Relaxed structures: SrMg2Bi2

In SrMg2Bi2, a fraction x of the Bi atoms was replaced by Sb. Every composition used one cell of 10 atoms with 4 of these sites, and the atoms and the lattice relaxed.

SrMg2Bi2 (Fmmm), relaxed in HSE06 (our DFT code):
{"group": "Fmmm", "cell": {"a": 6.445, "b": 6.448, "c": 14.923}, "sites": [["Bi", "8i", 0, 0, 0.3757], ["Mg", "8f", 0.25, 0.25, 0.25], ["Sr", "4a", 0, 0, 0]]}

SrMg2Bi2 (Fmmm), relaxed in PBEsol (VASP):
{"group": "Fmmm", "cell": {"a": 6.411, "b": 6.417, "c": 14.685}, "sites": [["Bi", "8i", 0, 0, 0.379], ["Mg", "8f", 0.25, 0.25, 0.25], ["Sr", "4a", 0, 0, 0]]}

SrMg2Bi2 (Fmmm), relaxed in r2SCAN (our DFT code):
{"group": "Fmmm", "cell": {"a": 6.45, "b": 6.452, "c": 14.951}, "sites": [["Bi", "8i", 0, 0, 0.3751], ["Mg", "8f", 0.25, 0.25, 0.25], ["Sr", "4a", 0, 0, 0]]}

SrMg2Bi2 (Fmmm), relaxed in PBEsol+D3(BJ) (our DFT code):
{"group": "Fmmm", "cell": {"a": 6.286, "b": 6.292, "c": 14.445}, "sites": [["Bi", "8i", 0, 0, 0.3807], ["Mg", "8f", 0.25, 0.25, 0.25], ["Sr", "4a", 0, 0, 0]]}

SrMg2Bi2 (Fmmm), relaxed in SCAN+rVV10 (VASP):
{"group": "Fmmm", "cell": {"a": 6.426, "b": 6.43, "c": 14.662}, "sites": [["Bi", "8i", 0, 0, 0.3778], ["Mg", "8f", 0.25, 0.25, 0.25], ["Sr", "4a", 0, 0, 0]]}

SrMg2Bi2 (Fmmm), relaxed in optB88-vdW (SIESTA):
{"group": "Fmmm", "cell": {"a": 6.445, "b": 6.45, "c": 15.069}, "sites": [["Bi", "8i", 0, 0, 0.3772], ["Mg", "8f", 0.25, 0.25, 0.25], ["Sr", "4a", 0, 0, 0]]}

Sr2Mg4Bi3Sb (Amm2), relaxed in PBEsol (VASP):
{"group": "Amm2", "cell": {"a": 6.384, "b": 6.377, "c": 14.621}, "sites": [["Bi", "2a", 0, 0, 0.377], ["Bi", "2a", 0, 0, 0.6193], ["Bi", "2b", 0.5, 0, 0.8797], ["Mg", "8f", 0.2517, 0.2496, 0.2487], ["Sb", "2b", 0.5, 0, 0.1242], ["Sr", "2a", 0, 0, 0.0028], ["Sr", "2b", 0.5, 0, 0.5022]]}

Sr2Mg4Bi3Sb (Amm2), relaxed in r2SCAN (our DFT code):
{"group": "Amm2", "cell": {"a": 6.423, "b": 6.425, "c": 14.87}, "sites": [["Bi", "2a", 0, 0, 0.377], ["Bi", "2a", 0, 0, 0.6263], ["Bi", "2b", 0.5, 0, 0.1246], ["Mg", "8f", 0.2511, 0.2495, 0.7512], ["Sb", "2b", 0.5, 0, 0.8712], ["Sr", "2a", 0, 0, 0.9978], ["Sr", "2b", 0.5, 0, 0.4982]]}

Sr2Mg4Bi3Sb (Amm2), relaxed in PBEsol+D3(BJ) (our DFT code):
{"group": "Amm2", "cell": {"a": 6.262, "b": 6.256, "c": 14.375}, "sites": [["Bi", "2a", 0, 0, 0.3821], ["Bi", "2a", 0, 0, 0.6213], ["Bi", "2b", 0.5, 0, 0.1183], ["Mg", "8f", 0.2519, 0.2496, 0.7514], ["Sb", "2b", 0.5, 0, 0.8774], ["Sr", "2a", 0, 0, 0.9974], ["Sr", "2b", 0.5, 0, 0.4979]]}

SrMg2BiSb (Cmcm), unstable to distortion according to a learned potential, relaxed in PBEsol (VASP):
{"group": "Cmcm", "cell": {"a": 6.348, "b": 14.588, "c": 6.345}, "sites": [["Bi", "4c", 0, 0.3689, 0.25], ["Mg", "8e", 0.2493, 0, 0], ["Sb", "4c", 0, 0.1237, 0.25], ["Sr", "4c", 0, 0.2494, 0.75]]}

SrMg2BiSb (Cmcm), unstable to distortion according to a learned potential, relaxed in r2SCAN (our DFT code):
{"group": "Cmcm", "cell": {"a": 6.399, "b": 14.789, "c": 6.396}, "sites": [["Bi", "4c", 0, 0.3727, 0.25], ["Mg", "8e", 0.249, 0, 0], ["Sb", "4c", 0, 0.1199, 0.25], ["Sr", "4c", 0, 0.2497, 0.75]]}

SrMg2BiSb (Cmcm), unstable to distortion according to a learned potential, relaxed in PBEsol+D3(BJ) (our DFT code):
{"group": "Cmcm", "cell": {"a": 6.229, "b": 14.286, "c": 6.235}, "sites": [["Bi", "4c", 0, 0.1332, 0.25], ["Mg", "8e", 0.2492, 0.5, 0], ["Sb", "4c", 0, 0.3743, 0.25], ["Sr", "4c", 0, 0.2503, 0.75]]}

SrMg2BiSb (Cmcm), unstable to distortion according to a learned potential, relaxed in SCAN+rVV10 (VASP):
{"group": "Cmcm", "cell": {"a": 6.363, "b": 14.62, "c": 6.361}, "sites": [["Bi", "4c", 0, 0.3711, 0.25], ["Mg", "8e", 0.2487, 0, 0], ["Sb", "4c", 0, 0.1224, 0.25], ["Sr", "4c", 0, 0.2499, 0.75]]}

SrMg2BiSb (Cmcm), unstable to distortion according to a learned potential, relaxed in optB88-vdW (SIESTA):
{"group": "Cmcm", "cell": {"a": 6.391, "b": 14.898, "c": 6.39}, "sites": [["Bi", "4c", 0, 0.3702, 0.25], ["Mg", "8e", 0.2492, 0, 0], ["Sb", "4c", 0, 0.1221, 0.25], ["Sr", "4c", 0, 0.2497, 0.75]]}

Sr2Mg4BiSb3 (Amm2), unstable to distortion according to a learned potential, relaxed in PBEsol (VASP):
{"group": "Amm2", "cell": {"a": 6.318, "b": 6.319, "c": 14.513}, "sites": [["Bi", "2a", 0, 0, 0.6205], ["Mg", "8f", 0.251, 0.2497, 0.2513], ["Sb", "2a", 0, 0, 0.3758], ["Sb", "2b", 0.5, 0, 0.1262], ["Sb", "2b", 0.5, 0, 0.8776], ["Sr", "2a", 0, 0, 0.9976], ["Sr", "2b", 0.5, 0, 0.4971]]}

Sr2Mg4BiSb3 (Amm2), unstable to distortion according to a learned potential, relaxed in r2SCAN (our DFT code):
{"group": "Amm2", "cell": {"a": 6.371, "b": 6.371, "c": 14.712}, "sites": [["Bi", "2a", 0, 0, 0.376], ["Mg", "8f", 0.2509, 0.2495, 0.7488], ["Sb", "2a", 0, 0, 0.628], ["Sb", "2b", 0.5, 0, 0.1267], ["Sb", "2b", 0.5, 0, 0.8698], ["Sr", "2a", 0, 0, 0.0021], ["Sr", "2b", 0.5, 0, 0.5023]]}

Sr2Mg4BiSb3 (Amm2), unstable to distortion according to a learned potential, relaxed in PBEsol+D3(BJ) (our DFT code):
{"group": "Amm2", "cell": {"a": 6.209, "b": 6.202, "c": 14.197}, "sites": [["Bi", "2a", 0, 0, 0.3816], ["Mg", "8f", 0.2514, 0.2496, 0.7486], ["Sb", "2a", 0, 0, 0.6225], ["Sb", "2b", 0.5, 0, 0.1202], ["Sb", "2b", 0.5, 0, 0.8763], ["Sr", "2a", 0, 0, 0.0023], ["Sr", "2b", 0.5, 0, 0.5024]]}

SrMg2Sb2 (I4/mmm), relaxed in HSE06 (our DFT code):
{"group": "I4/mmm", "cell": {"a": 4.48, "c": 14.601}, "sites": [["Mg", "4d", 0, 0.5, 0.25], ["Sb", "4e", 0, 0, 0.3727], ["Sr", "2a", 0, 0, 0]]}

SrMg2Sb2 (started in I4/mmm), relaxed in PBEsol (VASP):
{"group": "Fmmm", "cell": {"a": 6.291, "b": 6.293, "c": 14.428}, "sites": [["Mg", "8f", 0.25, 0.25, 0.25], ["Sb", "8i", 0, 0, 0.376], ["Sr", "4a", 0, 0, 0]]}

SrMg2Sb2 (I4/mmm), relaxed in r2SCAN (our DFT code):
{"group": "I4/mmm", "cell": {"a": 4.486, "c": 14.632}, "sites": [["Mg", "4d", 0, 0.5, 0.25], ["Sb", "4e", 0, 0, 0.372], ["Sr", "2a", 0, 0, 0]]}

SrMg2Sb2 (started in I4/mmm), relaxed in PBEsol+D3(BJ) (our DFT code):
{"group": "Fmmm", "cell": {"a": 6.174, "b": 6.177, "c": 14.141}, "sites": [["Mg", "8f", 0.25, 0.25, 0.25], ["Sb", "8i", 0, 0, 0.3779], ["Sr", "4a", 0, 0, 0]]}

SrMg2Sb2 (I4/mmm), relaxed in SCAN+rVV10 (VASP):
{"group": "I4/mmm", "cell": {"a": 4.465, "c": 14.508}, "sites": [["Mg", "4d", 0, 0.5, 0.25], ["Sb", "4e", 0, 0, 0.3738], ["Sr", "2a", 0, 0, 0]]}
